Crystal record: NbMoAs2 (P21/m)

The starting structure is that of MoAs (Pnma), with 1/2 of the Mo replaced by Nb in one ordered arrangement.

How was it computed?
PBE: plane-wave DFT (VASP), gave the structure
PET-MAD-S 1.6: machine-learned potential, relaxed for itself

Computing times, on virtual CPUs of a shared server
Method | k-points | One run
PBE (VASP) | 6×11×6 | 2.7 min on 2 CPUs
PET-MAD-S 1.6 | n/a | under 1 s on 1 CPU
One run is the wall time to compute the 8-atom cell from scratch, at fixed geometry with those k-points, plus any analysis of its bands, orbitals and charges, which differs between methods.

The density of states is a broadened average over interpolated bands, and can be 20% or more from the value at the Fermi level itself.

What does the calculation predict?
Formation energy (eV/atom): PBE gives −0.420, PET-MAD-S 1.6 gives −0.496
Volume per atom (Å³): PBE gives 17.27, PET-MAD-S 1.6 gives 17.16
Bulk modulus (GPa): PET-MAD-S 1.6 gives 142
Density of states at E_F (states/eV per atom): PBE gives 0.58

It has no band gap in PBE, and the states at the Fermi level are mainly Mo d and Nb d.

What is known of its stability?
At 0 K, PET-MAD-S 1.6 finds no imaginary vibration in a supercell of 16 atoms.

Where are the atoms?
The crystal is monoclinic (P21/m). Its primitive cell in JSON:
{"lattice_angstrom": [[6.1243, 0.0, -0.036], [0.0, 3.4559, 0.0], [-0.038, 0.0, 6.5289]], "species": ["As", "As", "As", "As", "Nb", "Nb", "Mo", "Mo"], "fractional": [[0.7031, 0.25, 0.0753], [0.2969, 0.75, 0.9247], [0.1846, 0.25, 0.4337], [0.8154, 0.75, 0.5663], [0.5127, 0.25, 0.6867], [0.4873, 0.75, 0.3133], [0.0043, 0.25, 0.8147], [0.9957, 0.75, 0.1853]]}